HfZrAg2Cu2Al2 (P-4m2)

This crystal was modelled from HfZrPd2Cu2Al2 (P-4m2) by replacing Pd by Ag.

We optimised the atoms and lattice with plane-wave r2SCAN in our DFT code, keeping the symmetry. For comparison we relaxed it with PBEsol (our DFT code).

Computing times, on virtual CPUs of a shared AMD EPYC server
Method | k-points | One run
r2SCAN (our DFT code) | 8×8×6 | 84 s on 1 CPU
PBEsol (our DFT code) | 8×8×6 | 63 s on 1 CPU
TM (VASP) | 8×8×6 | not given
r2SCAN+SOC (our DFT code) | 8×8×6 | 1.8 min on 2 CPUs
HSE06 (our DFT code) | 7×7×5 | 1.9 min on 6 CPUs
HSE12s (our DFT code) | 7×7×5 | 2 min on 6 CPUs
One run is the wall time to compute the 8-atom cell from scratch, at fixed geometry with those k-points, plus any analysis of its bands, orbitals and charges, which differs between methods.

The resistivity is only the part that phonons cause in a perfect, ordered crystal, by the Boltzmann equation with harmonic phonons and no thermal expansion. In tests, half of 74 compounds measured 1.1 to 2 times r2SCAN's value, or 1.2 to 2.1 times PBEsol's, in part from their defects. A quarter measured more, carbides often several times as much, and a few about a third less than was computed. Spin-orbit coupling is left out, and can matter with Hf: in tests with Ta, W, Re, Ir and Pt, leaving it out put the resistivity 4 to 36% low. The mean over directions is the inverse of the mean conductivity, and is near a polycrystal's value.

Formation energy (eV/atom): r2SCAN gives −0.210, PBEsol gives −0.231
Volume per atom (Å³): r2SCAN gives 16.37, PBEsol gives 16.10
Resistivity from phonons at 300 K (mean over directions), in μΩ cm: r2SCAN gives 23.1, PBEsol gives 24.3
Bulk modulus (GPa): PBEsol gives 137

It has no band gap in r2SCAN. It has none in HSE06 or HSE12s either.

At 0 K, r2SCAN finds no imaginary vibration in a supercell of 144 atoms.

data_HfZrAg2Cu2Al2
_symmetry_space_group_name_H-M 'P-4m2'
_symmetry_Int_Tables_number 115
_cell_length_a 4.503
_cell_length_b 4.503
_cell_length_c 6.459
_cell_angle_alpha 90
_cell_angle_beta 90
_cell_angle_gamma 90
loop_
_atom_site_label
_atom_site_fract_x
_atom_site_fract_y
_atom_site_fract_z
Al1 0.5 0.5 0
Al2 0 0 0.5
Cu1 0.5 0 0.244
Zr1 0.5 0.5 0.5
Ag1 0 0.5 0.2458
Hf1 0 0 0